Ta2As2SO (P-1)

Ta2As2SO was modelled from TaNO (P21/c) by replacing 50% of the O by S in an ordered pattern, then replacing N by As.

We optimised the atoms and lattice with plane-wave PBEsol in VASP, keeping the symmetry. We then ran r2SCAN (VASP) on the result. For comparison we relaxed it with the machine-learned potential MACE-MPA-0.

Computing times, on virtual CPUs of a shared Intel Xeon server
Method | k-points | One run
PBEsol (VASP) | 6×6×6 | 2.4 min on 6 CPUs
r2SCAN (VASP) | 6×6×6 | 4.6 min on 8 CPUs
HSE06 (VASP) | 3×3×3 | 12 min on 16 CPUs
MACE-MPA-0 | n/a | under 1 s on 1 CPU
One run is the wall time to compute the 12-atom cell from scratch, at fixed geometry with those k-points, plus any analysis of its bands, orbitals and charges, which differs between methods.

An atom moved by 0.8 Å as the cell relaxed, so its bonds may not be those that it was built with. The cell's proportions changed by 32% as it relaxed. The formation energy's elemental references include the S8 molecule. The density of states is a broadened average over interpolated bands, and can be 20% or more from the value at the Fermi level itself.

The crystal is triclinic (P-1). Its primitive cell in extended XYZ format, in Å:
12
Lattice="0.8635 -5.914 0.2399 -5.1615 0.1657 -0.3349 -0.7658 0.9652 -6.6328" pbc="T T T"
As -4.053 0.328 -3.98
As -1.011 -5.111 -2.748
As -0.304 -5.07 -0.047
As -4.76 0.287 -6.681
S -1.2 -2.055 -4.098
S -3.863 -2.728 -2.63
O -3.503 -2.36 -5.746
O -1.561 -2.423 -0.981
Ta -0.352 -1.147 -1.881
Ta -4.712 -3.636 -4.847
Ta -2.768 -4.198 -0.947
Ta -2.296 -0.586 -5.781

Method | Formation energy (eV/atom) | Volume per atom (Å³) | Density of states within 0.4 eV of E_F (states/eV per atom)
PBEsol | −0.945 | 16.59 | 0.39
MACE-MPA-0 | −0.939 | 17.43 | n/a
r2SCAN | n/a | n/a | 0.35

It has no band gap in PBEsol, and the states at the Fermi level are mainly Ta d.

At 0 K, MACE-MPA-0 finds almost no stiffness against one strain.